Crystal record: PrCu5Fe4Ge4 (I4/mcm)

The starting structure is that of SrCu9Si4 (I4/mcm), with Sr replaced by Pr, the Cu on one of its sites replaced by Fe, and Si replaced by Ge.

Method
VASP relaxed the atoms and the lattice in PBE, with PBE PAW potentials (Fe_pv, Cu, Ge_d, Pr_3), a 520 eV cutoff, Gaussian smearing of 0.1 eV and 5×5×5 k-points along the computed cell's own vectors. The spins are collinear and spin–orbit coupling is left out, so no moment has an orbital part. An atom's moment is the part within a sphere round it, so the atoms' moments needn't add up to the cell's. In a test, such moments on V to Ni lay typically 0.2 to 0.4 μB from measured ordered moments. In a test, a search of spin orders like the one below ended with antiparallel spins for three in four known antiferromagnets, and with parallel ones for seven in eight ferromagnets.

Computing times, on virtual CPUs of a shared server
Method | k-points | Work | Runs | Total CPU time
PBE (VASP) | 5×5×5 | 1 cell of 28 atoms, relaxed | 6 | 11 h
A total includes any relaxation, mostly from another method's geometry, and further runs for band edges, spin states, other properties or references, whose cells and meshes can differ.

The 4f electrons of Pr are frozen in the core, as in Pr³⁺, so no computed moment includes theirs. By Hund's rules the free ion has 3.2 μB, from spin and orbit together, and a crystal's field can lower that. The PBE formation energy is against the pure elements, each relaxed by the same method, and has no fitted corrections. In a test on known compounds, such values lay typically 0.05 eV per atom from measured enthalpies, and over 0.18 in one case of ten. It doesn't show whether the crystal is stable against other compounds.

Structure
The crystal is tetragonal (I4/mcm). Its 28-atom cell in POSCAR format:
PrCu5Fe4Ge4
1.0
-4.0917 4.0917 6.0014
4.0917 -4.0917 6.0014
4.0917 4.0917 -6.0014
Fe Cu Ge Pr
8 10 8 2
Direct
0.9394 0.1944 0.1337
0.1944 0.0606 0.255
0.8056 0.9394 0.745
0.4394 0.3056 0.745
0.0606 0.8056 0.8663
0.6944 0.4394 0.1337
0.5606 0.6944 0.255
0.3056 0.5606 0.8663
0.7983 0.0606 0.5
0.5606 0.2983 0.5
0.2017 0.9394 0.5
0.4394 0.7017 0.5
0.9394 0.4394 0.7377
0.7017 0.2017 0.2623
0.0606 0.5606 0.2623
0.5 0 0.5
0 0.5 0.5
0.2983 0.7983 0.7377
0.8003 0.3003 0.8602
0.5599 0.0599 0.8602
0.0599 0.1997 0.5
0.3003 0.4401 0.5
0.9401 0.8003 0.5
0.4401 0.9401 0.1398
0.1997 0.6997 0.1398
0.6997 0.5599 0.5
0.25 0.25 0
0.75 0.75 0

Spin moments in μB, without the 4f electrons of Pr, in the same order of atoms:
PBE: 2.28 2.28 2.28 −2.28 2.28 −2.28 −2.28 −2.28 0.00 0.00 0.00 0.00 0.00 0.00 0.00 0.00 0.00 0.00 0.00 0.00 0.00 0.00 0.00 0.00 0.00 0.00 0.00 0.00

Results
Property | Method and value
Net spin moment of the 28-atom cell, without the 4f electrons of Pr | PBE gives 0.00 μB
Formation energy | PBE gives −0.163 eV/atom
Volume | PBE gives 14.35 Å³ per atom

In PBE the state given has antiparallel spins that cancel, and no gap or one of under 0.1 eV. Its spins started with sizes of 3 μB on Fe. The crystal was first relaxed from a start with parallel spins, and two other patterns of signs were then tried at that geometry. The lower lay 15 meV per atom of Fe below the first state, so it was relaxed in its turn and is the one given. The first had parallel spins, with a net moment of 18.31 μB for this cell. An order that wasn't tried may lie lower. The relaxation kept the symmetry of the atoms and their starting spins. Any distortions of under 0.02 Å were then averaged out.